Relaxed structures: Zn6S5Te

One point defect at a time was put into Zn6S5Te: S vacancy (site 3 of 3); Zn vacancy (site 2 of 3). The perfect cell has 36 atoms. Its lattice was held, and the atoms relaxed.

Zn6S5Te (C2), relaxed in PBEsol:
{"group": "C2", "cell": {"a": 12.232, "b": 5.471, "c": 7.745, "beta": 108.39}, "sites": [["S", "2b", 0, 0.9167, 0.5], ["S", "4c", 0.1665, 0.417, 0.8263], ["S", "4c", 0.1702, 0.415, 0.3417], ["Te", "2a", 0, 0.9194, 0], ["Zn", "4c", 0.0024, 0.6463, 0.2691], ["Zn", "4c", 0.1673, 0.1611, 0.5822], ["Zn", "4c", 0.18, 0.1927, 0.0906]]}

Zn6S5Te (C2), relaxed in r2SCAN+D3(BJ)-ATM:
{"group": "C2", "cell": {"a": 12.267, "b": 5.484, "c": 7.767, "beta": 108.41}, "sites": [["S", "2b", 0, 0.9166, 0.5], ["S", "4c", 0.1665, 0.417, 0.8262], ["S", "4c", 0.1704, 0.415, 0.3418], ["Te", "2a", 0, 0.9193, 0], ["Zn", "4c", 0.0025, 0.6463, 0.269], ["Zn", "4c", 0.1672, 0.1612, 0.5821], ["Zn", "4c", 0.18, 0.1925, 0.0906]]}

A neutral S vacancy (site 3 of 3) in Zn6S5Te (C2), 36-atom cell, relaxed in r2SCAN:
35
Lattice="3.6945 -2.7529 7.3985 -2.4629 5.5059 7.3985 -6.1574 -8.2589 -0.0001" pbc="T T T"
S -2.484 -3.197 1.27
Zn -0.658 -1.926 2.044
S -4.93 -6.026 2.487
Zn -3.497 -4.346 2.957
S -1.26 -0.463 3.763
Zn -5.51 -7.41 4.33
S -3.691 -8.735 4.851
S -3.729 -3.227 4.916
Zn -1.768 3.546 5.385
Zn -1.879 -1.898 5.515
S -6.139 -6.01 6.13
S 0.009 -3.17 6.147
Zn 1.753 -1.654 6.721
Zn -4.416 -4.525 6.782
Zn -4.449 0.955 6.752
Te -2.367 -6.058 7.146
Te -2.463 5.024 7.398
Te -2.552 -0.555 7.647
Zn -6.577 -1.757 8.021
Zn -0.552 -4.459 8.062
Zn -0.529 0.99 8.052
S -4.904 -3.247 8.674
S 1.211 -0.465 8.676
Zn -3.084 -7.435 9.248
S -1.229 -3.242 9.916
Zn -3.284 -1.841 9.936
S -1.217 2.278 9.92
Zn -5.54 -4.602 10.46
Zn 0.579 -1.906 10.454
S -3.669 -5.999 11.033
Zn -1.841 -4.597 11.719
Zn -1.445 1.149 11.877
Zn -4.097 -1.824 12.249
S 0.013 -0.526 12.304
S -2.467 -3.229 13.502

A neutral S vacancy (site 3 of 3) in Zn6S5Te (C2), 36-atom cell, relaxed in PBEsol:
35
Lattice="3.6706 -2.7355 7.3499 -2.4452 5.4711 7.3489 -6.1158 -8.2066 -0.0009" pbc="T T T"
S -2.467 -3.176 1.258
Zn -0.654 -1.915 2.032
S -4.901 -5.995 2.468
Zn -3.461 -4.334 2.942
S -1.251 -0.459 3.739
Zn -5.472 -7.363 4.302
S -3.654 -8.671 4.822
S -3.703 -3.207 4.887
Zn -1.757 3.524 5.344
Zn -1.865 -1.889 5.478
S -6.094 -5.97 6.089
S 0.009 -3.15 6.11
Zn -4.385 -4.493 6.74
Zn 1.74 -1.643 6.675
Zn -4.419 0.951 6.707
Te -2.348 -6.024 7.095
Te -2.444 4.992 7.347
Te -2.538 -0.557 7.6
Zn -0.546 -4.431 8.012
Zn -6.529 -1.742 7.965
Zn -0.525 0.985 7.995
S -4.862 -3.218 8.621
S 1.202 -0.462 8.617
Zn -3.06 -7.389 9.187
S -1.23 -3.214 9.847
S -1.208 2.264 9.85
Zn -3.259 -1.825 9.866
Zn -5.503 -4.574 10.392
Zn 0.577 -1.895 10.382
S -3.642 -5.958 10.957
Zn -1.826 -4.57 11.639
Zn -1.444 1.128 11.794
Zn -4.069 -1.807 12.172
S 0.02 -0.53 12.223
S -2.458 -3.201 13.407

A neutral S vacancy (site 3 of 3) in Zn6S5Te (C2), 36-atom cell, relaxed in r2SCAN+D3(BJ)-ATM:
35
Lattice="3.6801 -2.7422 7.3695 -2.4532 5.4844 7.3694 -6.1333 -8.2266 -0.0001" pbc="T T T"
S -2.474 -3.187 1.268
Zn -0.655 -1.92 2.037
S -4.908 -6.007 2.479
Zn -3.457 -4.353 2.956
S -1.255 -0.462 3.75
Zn -5.488 -7.383 4.313
S -3.668 -8.696 4.833
S -3.713 -3.216 4.897
Zn -1.765 3.53 5.36
Zn -1.873 -1.894 5.495
S -6.113 -5.985 6.105
S 0.007 -3.161 6.123
Zn 1.746 -1.648 6.692
Zn -4.436 0.953 6.725
Zn -4.4 -4.502 6.759
Te -2.358 -6.033 7.12
Te -2.453 5.002 7.367
Te -2.543 -0.549 7.616
Zn -0.549 -4.441 8.036
Zn -6.552 -1.748 7.986
Zn -0.523 0.99 8.019
S -4.881 -3.228 8.645
S 1.206 -0.466 8.641
Zn -3.068 -7.41 9.212
S -1.233 -3.223 9.877
Zn -3.271 -1.811 9.895
S -1.213 2.268 9.881
Zn -5.518 -4.585 10.421
Zn 0.577 -1.902 10.411
S -3.654 -5.977 10.987
Zn -1.835 -4.582 11.671
Zn -1.461 1.126 11.823
Zn -4.083 -1.795 12.202
S 0.01 -0.529 12.253
S -2.464 -3.212 13.443

A neutral Zn vacancy (site 2 of 3) in Zn6S5Te (C2), 36-atom cell, relaxed in r2SCAN:
35
Lattice="3.6945 -2.7529 7.3985 -2.4629 5.5059 7.3985 -6.1574 -8.2589 -0.0001" pbc="T T T"
S -2.493 -3.202 1.268
Zn -0.605 -1.988 2.003
S -4.885 -5.999 2.517
Zn -3.086 -4.628 3.077
S -1.236 -0.454 3.692
Zn -5.497 -7.391 4.337
S -3.748 -8.763 4.842
S -3.687 -3.223 4.859
Zn -1.904 -7.527 5.364
Zn -1.812 -1.94 5.411
Zn -1.789 3.577 5.37
S 0.022 -3.207 6.131
S -6.146 -5.982 6.153
Zn -4.463 -4.413 6.729
Zn 1.706 -1.633 6.697
Zn -4.467 1.061 6.716
Te -2.483 -5.98 7.4
Te -2.455 -0.431 7.423
Te -2.472 5.067 7.396
Zn -6.592 -1.69 8.032
Zn -0.494 -4.442 8.062
Zn -0.44 1.137 8.18
S -4.925 -3.148 8.589
S 1.217 -0.457 8.701
Zn -3.133 -1.982 9.421
Zn -3.086 -7.459 9.464
S -1.221 -3.232 9.932
S -1.206 2.327 9.964
Zn 0.594 -1.868 10.498
S -3.687 -5.983 11.099
S -3.696 -0.462 11.112
Zn -1.876 -4.692 11.689
Zn -1.821 0.926 11.676
S -0.018 -0.459 12.277
S -2.461 -3.195 13.476

A neutral Zn vacancy (site 2 of 3) in Zn6S5Te (C2), 36-atom cell, relaxed in PBEsol:
35
Lattice="3.6706 -2.7355 7.3499 -2.4452 5.4711 7.3489 -6.1158 -8.2066 -0.0009" pbc="T T T"
S -2.473 -3.181 1.261
Zn -0.595 -1.98 1.994
S -4.854 -5.963 2.5
Zn -3.064 -4.6 3.058
S -1.225 -0.448 3.666
Zn -5.454 -7.348 4.312
S -3.713 -8.735 4.777
S -3.663 -3.202 4.83
Zn -1.895 -7.485 5.325
Zn -1.77 3.554 5.331
Zn -1.799 -1.925 5.375
S -6.098 -5.943 6.11
S 0.025 -3.187 6.089
Zn 1.695 -1.615 6.647
Zn -4.433 -4.379 6.692
Zn -4.435 1.056 6.67
Te -2.465 -5.946 7.346
Te -2.458 5.036 7.346
Te -2.433 -0.423 7.377
Zn -0.49 -4.414 8.01
Zn -6.541 -1.683 7.98
Zn -0.442 1.136 8.127
S -4.909 -3.157 8.564
S 1.21 -0.45 8.638
Zn -3.12 -1.973 9.348
Zn -3.065 -7.41 9.406
S -1.216 -3.212 9.866
S -1.168 2.339 9.912
Zn 0.591 -1.855 10.424
S -3.684 -5.927 11.017
S -3.668 -0.458 11.036
Zn -1.865 -4.665 11.612
Zn -1.808 0.922 11.592
S -0.014 -0.454 12.194
S -2.441 -3.178 13.387

A neutral Zn vacancy (site 2 of 3) in Zn6S5Te (C2), 36-atom cell, relaxed in r2SCAN+D3(BJ)-ATM:
35
Lattice="3.6801 -2.7422 7.3695 -2.4532 5.4844 7.3694 -6.1333 -8.2266 -0.0001" pbc="T T T"
S -2.481 -3.188 1.266
Zn -0.597 -1.982 1.997
S -4.867 -5.973 2.508
Zn -3.073 -4.609 3.069
S -1.23 -0.451 3.677
Zn -5.471 -7.367 4.319
S -3.726 -8.746 4.8
S -3.677 -3.21 4.845
Zn -1.897 -7.504 5.34
Zn -1.782 3.565 5.344
Zn -1.808 -1.93 5.39
S -6.121 -5.959 6.124
S 0.021 -3.195 6.105
Zn -4.449 -4.394 6.712
Zn 1.7 -1.624 6.663
Zn -4.449 1.058 6.691
Te -2.472 -5.959 7.367
Te -2.443 -0.427 7.398
Te -2.463 5.048 7.365
Zn -0.491 -4.424 8.031
Zn -6.562 -1.687 8.006
Zn -0.438 1.138 8.148
S -4.917 -3.155 8.58
S 1.212 -0.455 8.661
Zn -3.078 -7.428 9.429
Zn -3.127 -1.978 9.383
S -1.218 -3.22 9.893
S -1.182 2.333 9.931
Zn 0.593 -1.861 10.454
S -3.69 -5.946 11.047
S -3.679 -0.457 11.07
Zn -1.874 -4.674 11.642
Zn -1.811 0.927 11.628
S -0.017 -0.457 12.227
S -2.448 -3.186 13.426
